Relaxed structures: Sr2HfSnO6

One point defect at a time was put into Sr2HfSnO6: O vacancy (6-fold site); Sr vacancy; Hf-on-Sr antisite. The perfect cell has 30 atoms. Its lattice was held, and the atoms relaxed.

A neutral O vacancy (6-fold site) in Sr2HfSnO6 (I4/m), 30-atom cell, relaxed in PBEsol (VASP):
29
Lattice="0 5.6982 0 0 0 5.6982 12.331 -2.8491 -2.8491" pbc="T T T"
O 12.289 -1.137 -1.714
O 8.137 1.162 -1.722
O 8.137 -1.722 -1.162
O 12.289 1.714 -1.137
Sn 0.029 0 0
O 2.051 0 0
Hf 4.112 0 0
O 6.162 0 0
Sn 8.197 0 0
O 10.246 0 0
Sr 2.132 2.849 0
Sr 6.121 2.849 0
Sr 10.323 2.849 0
O 12.289 -1.714 1.137
O 4.094 3.966 1.078
O 8.137 1.722 1.162
O 8.137 -1.162 1.722
O 4.094 1.078 1.733
O 12.289 1.137 1.714
Sr 2.132 0 2.849
Sr 6.121 0 2.849
Sr 10.323 0 2.849
Hf 0.079 2.849 2.849
O 2.096 2.849 2.849
Sn 4.383 2.849 2.849
Hf 8.287 2.849 2.849
O 10.254 2.849 2.849
O 4.094 4.62 3.966
O 4.094 1.733 4.62

A neutral Sr vacancy in Sr2HfSnO6 (I4/m), 30-atom cell, spin-polarized, relaxed in PBEsol (VASP):
{"group": "I-4", "cell": {"a": 5.698, "c": 24.662}, "sites": [["Hf", "2a", 0, 0, 0], ["Hf", "4e", 0, 0, 0.3307], ["O", "4e", 0, 0, 0.083], ["O", "4e", 0, 0, 0.2499], ["O", "4e", 0, 0, 0.4169], ["O", "8g", 0.1977, 0.3019, 0.0003], ["O", "8g", 0.2047, 0.7053, 0.1652], ["O", "8g", 0.2203, 0.2788, 0.6588], ["Sn", "2b", 0, 0, 0.5], ["Sn", "4e", 0, 0, 0.168], ["Sr", "2c", 0, 0.5, 0.25], ["Sr", "4f", 0, 0.5, 0.0853], ["Sr", "4f", 0, 0.5, 0.5845]]}

A neutral Hf-on-Sr antisite in Sr2HfSnO6 (I4/m), 30-atom cell, relaxed in PBEsol (VASP):
{"group": "I-4", "cell": {"a": 5.698, "c": 24.662}, "sites": [["Hf", "2a", 0, 0, 0], ["Hf", "2d", 0, 0.5, 0.75], ["Hf", "4e", 0, 0, 0.3309], ["O", "4e", 0, 0, 0.0811], ["O", "4e", 0, 0, 0.2498], ["O", "4e", 0, 0, 0.4153], ["O", "8g", 0.1548, 0.3264, 0.6855], ["O", "8g", 0.169, 0.3131, 0.3353], ["O", "8g", 0.1952, 0.6968, 0.5013], ["Sn", "2b", 0, 0, 0.5], ["Sn", "4e", 0, 0, 0.1671], ["Sr", "2c", 0, 0.5, 0.25], ["Sr", "4f", 0, 0.5, 0.081], ["Sr", "4f", 0, 0.5, 0.5843]]}
